Relaxed structures: Mg6In2N

In Mg6In2N, every Mg atom was replaced by Ni or Cu. Each began in the structure of Mg6In2N, and the atoms and the lattice relaxed within its symmetry.

Mg6In2N (Fm-3m), relaxed in SG4 (VASP):
{"group": "Fm-3m", "cell": {"a": 8.813}, "sites": [["In", "8c", 0.25, 0.25, 0.25], ["Mg", "24e", 0, 0, 0.2446], ["N", "4a", 0, 0, 0]]}

Mg6In2N (Fm-3m), relaxed in LDA (Quantum ESPRESSO):
{"group": "Fm-3m", "cell": {"a": 8.691}, "sites": [["In", "8c", 0.25, 0.25, 0.25], ["Mg", "24e", 0, 0, 0.2451], ["N", "4a", 0, 0, 0]]}

Ni6In2N (Fm-3m), relaxed in LDA (Quantum ESPRESSO):
{"group": "Fm-3m", "cell": {"a": 7.415}, "sites": [["In", "8c", 0.25, 0.25, 0.25], ["N", "4a", 0, 0, 0], ["Ni", "24e", 0, 0, 0.252]]}

Cu6In2N (Fm-3m), relaxed in PBEsol (VASP):
{"group": "Fm-3m", "cell": {"a": 7.768}, "sites": [["Cu", "24e", 0, 0, 0.2608], ["In", "8c", 0.25, 0.25, 0.25], ["N", "4a", 0, 0, 0]]}

Cu6In2N (Fm-3m), relaxed in SG4 (VASP):
{"group": "Fm-3m", "cell": {"a": 7.77}, "sites": [["Cu", "24e", 0, 0, 0.2604], ["In", "8c", 0.25, 0.25, 0.25], ["N", "4a", 0, 0, 0]]}

Cu6In2N (Fm-3m), relaxed in LDA (Quantum ESPRESSO):
{"group": "Fm-3m", "cell": {"a": 7.654}, "sites": [["Cu", "24e", 0, 0, 0.2614], ["In", "8c", 0.25, 0.25, 0.25], ["N", "4a", 0, 0, 0]]}
